Relaxed structures: GeSi11

In GeSi11, every Ge atom was replaced by C or Sn. Each began in the structure of GeSi11, and the atoms and the lattice relaxed within its symmetry.

GeSi11 (P-4m2), relaxed in r2SCAN (VASP):
{"group": "P-4m2", "cell": {"a": 3.859, "c": 16.365}, "sites": [["Ge", "1a", 0, 0, 0], ["Si", "1c", 0.5, 0.5, 0.5], ["Si", "2e", 0, 0, 0.3342], ["Si", "2f", 0.5, 0.5, 0.1684], ["Si", "2g", 0, 0.5, 0.2513], ["Si", "2g", 0, 0.5, 0.5829], ["Si", "2g", 0, 0.5, 0.9141]]}

GeSi11 (P-4m2), relaxed in PBEsol (VASP):
{"group": "P-4m2", "cell": {"a": 3.856, "c": 16.349}, "sites": [["Ge", "1a", 0, 0, 0], ["Si", "1c", 0.5, 0.5, 0.5], ["Si", "2e", 0, 0, 0.3343], ["Si", "2f", 0.5, 0.5, 0.1684], ["Si", "2g", 0, 0.5, 0.2514], ["Si", "2g", 0, 0.5, 0.5829], ["Si", "2g", 0, 0.5, 0.9141]]}

CSi11 (P-4m2), relaxed in r2SCAN (VASP):
{"group": "P-4m2", "cell": {"a": 3.718, "c": 15.856}, "sites": [["C", "1a", 0, 0, 0], ["Si", "1c", 0.5, 0.5, 0.5], ["Si", "2e", 0, 0, 0.3244], ["Si", "2f", 0.5, 0.5, 0.1493], ["Si", "2g", 0, 0.5, 0.2365], ["Si", "2g", 0, 0.5, 0.5878], ["Si", "2g", 0, 0.5, 0.9382]]}

CSi11 (P-4m2), relaxed in PBEsol (VASP):
{"group": "P-4m2", "cell": {"a": 3.713, "c": 15.825}, "sites": [["C", "1a", 0, 0, 0], ["Si", "1c", 0.5, 0.5, 0.5], ["Si", "2e", 0, 0, 0.3237], ["Si", "2f", 0.5, 0.5, 0.1481], ["Si", "2g", 0, 0.5, 0.2355], ["Si", "2g", 0, 0.5, 0.5882], ["Si", "2g", 0, 0.5, 0.9398]]}

SnSi11 (P-4m2), relaxed in r2SCAN (VASP):
{"group": "P-4m2", "cell": {"a": 3.906, "c": 16.644}, "sites": [["Si", "1c", 0.5, 0.5, 0.5], ["Si", "2e", 0, 0, 0.3385], ["Si", "2f", 0.5, 0.5, 0.1768], ["Si", "2g", 0, 0.5, 0.2577], ["Si", "2g", 0, 0.5, 0.5808], ["Si", "2g", 0, 0.5, 0.9027], ["Sn", "1a", 0, 0, 0]]}

SnSi11 (P-4m2), held on the lattice of GeSi11, relaxed in r2SCAN (VASP):
{"group": "P-4m2", "cell": {"a": 3.861, "c": 16.346}, "sites": [["Si", "1c", 0.5, 0.5, 0.5], ["Si", "2e", 0, 0, 0.3385], ["Si", "2f", 0.5, 0.5, 0.1769], ["Si", "2g", 0, 0.5, 0.2578], ["Si", "2g", 0, 0.5, 0.5807], ["Si", "2g", 0, 0.5, 0.9025], ["Sn", "1a", 0, 0, 0]]}

SnSi11 (P-4m2), held on the lattice of GeSi11, relaxed in PBEsol (VASP):
{"group": "P-4m2", "cell": {"a": 3.86, "c": 16.324}, "sites": [["Si", "1c", 0.5, 0.5, 0.5], ["Si", "2e", 0, 0, 0.3386], ["Si", "2f", 0.5, 0.5, 0.1771], ["Si", "2g", 0, 0.5, 0.2579], ["Si", "2g", 0, 0.5, 0.5807], ["Si", "2g", 0, 0.5, 0.9024], ["Sn", "1a", 0, 0, 0]]}
